Crystal record: SrZrAsPO8 (Cm)

This crystal was modelled from BaZrP2O8 (C2/m) by replacing Ba by Sr, then replacing 50% of the P by As in an ordered pattern.

Structure relaxed by r2SCAN in our DFT code. Also run on that structure: the hybrid HSE06 (VASP). Relaxed separately: PBEsol (our DFT code).

Computing times, on virtual CPUs of a shared AMD EPYC server
Method | k-points | One run
r2SCAN (our DFT code) | 6×6×4 | 2.1 min on 1 CPU
PBEsol (our DFT code) | 6×6×4 | 75 s on 1 CPU
r2SCAN (our DFT code, second run) | 6×6×4 | 86 s on 1 CPU
rMGGAC (VASP) | 6×6×4 | not given
HSE06 (VASP) | 3×3×2 | not given
DD-r2SCANH+SOC (our DFT code) | 3×3×2 | 5.6 min on 2 CPUs
HSE06+BSE (VASP) | 6×6×3 | not given
One run is the wall time to compute the 12-atom cell from scratch, at fixed geometry with those k-points, plus any analysis of its bands, orbitals and charges, which differs between methods. One run of DD-r2SCANH+SOC (our DFT code) leaves out the run for its permittivity. The time of a method with +BSE in its name includes its semilocal bands and screening, but not the run whose gap it borrows.

The formation energy's elemental references include orthorhombic P.

{"space_group": "Cm (No. 8)", "abc_angstrom": [8.38, 5.473, 7.578], "angles": [90, 92.11, 90], "sites": [["O", "2a", 0.2386, 0, 0.5516], ["O", "2a", 0.7644, 0, 0.4188], ["O", "2a", 0.289, 0, 0.9276], ["O", "2a", 0.6972, 0, 0.0875], ["O", "4b", 0.0298, 0.2678, 0.2985], ["O", "4b", 0.4797, 0.253, 0.708], ["As", "2a", 0.3641, 0, 0.7295], ["P", "2a", 0.6338, 0, 0.2706], ["Zr", "2a", 0.9992, 0, 0.496], ["Sr", "2a", 0.9947, 0, 0.0053]]}

Method | Band gap (eV) | Formation energy (eV/atom) | Volume per atom (Å³) | Mean electronic permittivity
r2SCAN | 4.46 | −2.713 | 14.47 | 3.01
HSE06 | 5.69 | n/a | n/a | n/a
PBEsol | 3.79 | −2.553 | 14.44 | 3.24

In r2SCAN the gap is direct; the valence edge is mainly O p; the conduction edge is mainly Zr d. The hybrid DD-r2SCANH+SOC in our DFT code disagrees on the band gap, giving 7.64 eV. Excitons were added by the Bethe-Salpeter equation (HSE06+BSE, in VASP), on PBEsol bands moved rigidly to the gap of HSE06. In tests, such excitons' binding energies lay up to 35% above those of published calculations. The ions are held still. In a polar crystal their screening weakens the real binding, at times severalfold if it is well under 1 eV. The equation's k-mesh and limited bands can put its refractive index 5% off, or 10% near the absorption edge. HSE06's gap is often 1 to 3 eV too narrow in a wide-gap crystal, and about 1 eV in a thin film, which puts the excitons too low by as much, and an index up to 15% too high. In HSE06+BSE, the lowest direct exciton's binding energy is 1.06 eV, the lowest bright exciton's energy is 4.63 eV and the mean refractive index at 589 nm is 1.83. The binding energy counts from the smallest direct gap, and that exciton is bright.

At 0 K, r2SCAN finds it unstable, with imaginary vibration at the zone centre (down to 46i cm⁻¹).